Relaxed structures: PdSn3

In PdSn3, every Sn atom was replaced by Si, Ge, In or Pb. Each began in the structure of PdSn3, and the atoms and the lattice relaxed within its symmetry.

PdSi3 (Pmmn), unstable to distortion according to a learned potential, relaxed in PBEsol (GPAW):
{"group": "Pmmn", "origin": 2, "cell": {"a": 2.888, "b": 5.254, "c": 7.766}, "sites": [["Pd", "2a", 0.25, 0.25, 0.8207], ["Si", "2b", 0.25, 0.75, 0.9108], ["Si", "4e", 0.25, 0.0251, 0.3677]]}

PdGe3 (Pmmn), unstable to distortion according to a learned potential, relaxed in r2SCAN (VASP):
{"group": "Pmmn", "origin": 2, "cell": {"a": 3.22, "b": 5.383, "c": 8.081}, "sites": [["Ge", "2b", 0.25, 0.75, 0.9234], ["Ge", "4e", 0.25, 0.0115, 0.3632], ["Pd", "2a", 0.25, 0.25, 0.8251]]}

PdGe3 (Pmmn), unstable to distortion according to a learned potential, relaxed in PBEsol (GPAW):
{"group": "Pmmn", "origin": 2, "cell": {"a": 3.118, "b": 5.436, "c": 8.116}, "sites": [["Ge", "2b", 0.25, 0.75, 0.9224], ["Ge", "4e", 0.25, 0.0139, 0.3614], ["Pd", "2a", 0.25, 0.25, 0.8236]]}

PdIn3 (Pmmn), unstable to distortion according to a learned potential, relaxed in PBEsol (GPAW):
{"group": "Pmmn", "origin": 2, "cell": {"a": 3.231, "b": 5.883, "c": 9.059}, "sites": [["In", "2b", 0.25, 0.75, 0.9251], ["In", "4e", 0.25, 0.0062, 0.3514], ["Pd", "2a", 0.25, 0.25, 0.8316]]}

PdPb3 (Pmmn), unstable to distortion according to a learned potential, relaxed in PBEsol (GPAW):
{"group": "Pmmn", "origin": 2, "cell": {"a": 3.519, "b": 6.447, "c": 9.091}, "sites": [["Pb", "2b", 0.25, 0.75, 0.9383], ["Pb", "4e", 0.25, 0.0061, 0.3413], ["Pd", "2a", 0.25, 0.25, 0.8217]]}

PdIn3 (Pmmn), held on the lattice of PdSn3, relaxed in r2SCAN (VASP):
{"group": "Pmmn", "origin": 2, "cell": {"a": 3.524, "b": 6.011, "c": 8.833}, "sites": [["In", "2b", 0.25, 0.75, 0.9281], ["In", "4e", 0.25, 0.0054, 0.345], ["Pd", "2a", 0.25, 0.25, 0.831]]}

PdIn3 (Pmmn), held on the lattice of PdSn3, relaxed in PBEsol (GPAW):
{"group": "Pmmn", "origin": 2, "cell": {"a": 3.435, "b": 6.026, "c": 8.772}, "sites": [["In", "2b", 0.25, 0.75, 0.9275], ["In", "4e", 0.25, 0.0065, 0.3466], ["Pd", "2a", 0.25, 0.25, 0.8292]]}
